Relaxed structures: LiRuO3

In LiRuO3, a fraction x of the Li atoms was replaced by Na. Every composition used one cell of 10 atoms with 2 of these sites, and the atoms and the lattice relaxed.

LiRuO3 (C2/m), relaxed in r2SCAN (VASP):
{"group": "C2/m", "cell": {"a": 4.936, "b": 8.517, "c": 4.966, "beta": 104.37}, "sites": [["Li", "4g", 0, 0.1575, 0], ["O", "4i", 0.2229, 0.5, 0.7655], ["O", "8j", 0.2326, 0.1879, 0.7158], ["Ru", "4h", 0, 0.3563, 0.5]]}

LiRuO3 (C2/m), relaxed in N12 (VASP):
{"group": "C2/m", "cell": {"a": 4.93, "b": 8.546, "c": 4.951, "beta": 104.43}, "sites": [["Li", "4g", 0, 0.1556, 0], ["O", "4i", 0.2209, 0.5, 0.763], ["O", "8j", 0.2334, 0.1897, 0.7142], ["Ru", "4h", 0, 0.3552, 0.5]]}

NaLiRu2O6 (C2), relaxed in PBEsol (VASP):
{"group": "C2", "cell": {"a": 5.036, "b": 8.532, "c": 5.283, "beta": 102.91}, "sites": [["Li", "2a", 0, 0.8363, 0], ["Na", "2a", 0, 0.1565, 0], ["O", "4c", 0.1998, 0.4969, 0.7506], ["O", "4c", 0.2215, 0.8157, 0.6976], ["O", "4c", 0.2341, 0.1909, 0.697], ["Ru", "2b", 0, 0.3541, 0.5], ["Ru", "2b", 0, 0.646, 0.5]]}

NaLiRu2O6 (C2), relaxed in N12 (VASP):
{"group": "C2", "cell": {"a": 5.034, "b": 8.619, "c": 5.252, "beta": 103.09}, "sites": [["Li", "2a", 0, 0.8362, 0], ["Na", "2a", 0, 0.1531, 0], ["O", "4c", 0.1972, 0.4974, 0.7494], ["O", "4c", 0.2241, 0.8135, 0.6985], ["O", "4c", 0.2359, 0.1938, 0.6978], ["Ru", "2b", 0, 0.3536, 0.5], ["Ru", "2b", 0, 0.6478, 0.5]]}

NaRuO3 (C2/m), unstable to distortion according to a learned potential, relaxed in PBEsol (VASP):
{"group": "C2/m", "cell": {"a": 5.098, "b": 8.565, "c": 5.553, "beta": 102.57}, "sites": [["Na", "4g", 0, 0.1606, 0], ["O", "4i", 0.1872, 0.5, 0.7409], ["O", "8j", 0.2263, 0.1872, 0.6845], ["Ru", "4h", 0, 0.3523, 0.5]]}

NaRuO3 (C2/m), unstable to distortion according to a learned potential, relaxed in N12 (VASP):
{"group": "C2/m", "cell": {"a": 5.09, "b": 8.658, "c": 5.526, "beta": 102.84}, "sites": [["Na", "4g", 0, 0.1581, 0], ["O", "4i", 0.1853, 0.5, 0.7393], ["O", "8j", 0.2287, 0.1896, 0.6855], ["Ru", "4h", 0, 0.3512, 0.5]]}
